Relaxed structures: SrFeCO2

A uniaxial stress strained SrFeCO2 along [001]. Positive strain is tensile. The atoms and the rest of the lattice relaxed, so that the only stress is the imposed one.

SrFeCO2 (P4/mmm), -1.5% uniaxial strain along [001], spin-polarized, relaxed in PBEsol (GPAW):
{"group": "P4/mmm", "cell": {"a": 3.999, "c": 3.562}, "sites": [["C", "1c", 0.5, 0.5, 0], ["Fe", "1d", 0.5, 0.5, 0.5], ["O", "2e", 0, 0.5, 0.5], ["Sr", "1a", 0, 0, 0]]}

SrFeCO2 (P4/mmm), -3% uniaxial strain along [001], spin-polarized, relaxed in PBEsol (GPAW):
{"group": "P4/mmm", "cell": {"a": 4.01, "c": 3.508}, "sites": [["C", "1c", 0.5, 0.5, 0], ["Fe", "1d", 0.5, 0.5, 0.5], ["O", "2e", 0, 0.5, 0.5], ["Sr", "1a", 0, 0, 0]]}

SrFeCO2 (P4/mmm), -4.5% uniaxial strain along [001], spin-polarized, relaxed in PBEsol (GPAW):
{"group": "P4/mmm", "cell": {"a": 4.02, "c": 3.454}, "sites": [["C", "1c", 0.5, 0.5, 0], ["Fe", "1d", 0.5, 0.5, 0.5], ["O", "2e", 0, 0.5, 0.5], ["Sr", "1a", 0, 0, 0]]}

SrFeCO2 (P4/mmm), -4.5% uniaxial strain along [001], other dimensions held, spin-polarized, relaxed in PBEsol (GPAW):
{"group": "P4/mmm", "cell": {"a": 3.988, "c": 3.454}, "sites": [["C", "1c", 0.5, 0.5, 0], ["Fe", "1d", 0.5, 0.5, 0.5], ["O", "2e", 0, 0.5, 0.5], ["Sr", "1a", 0, 0, 0]]}
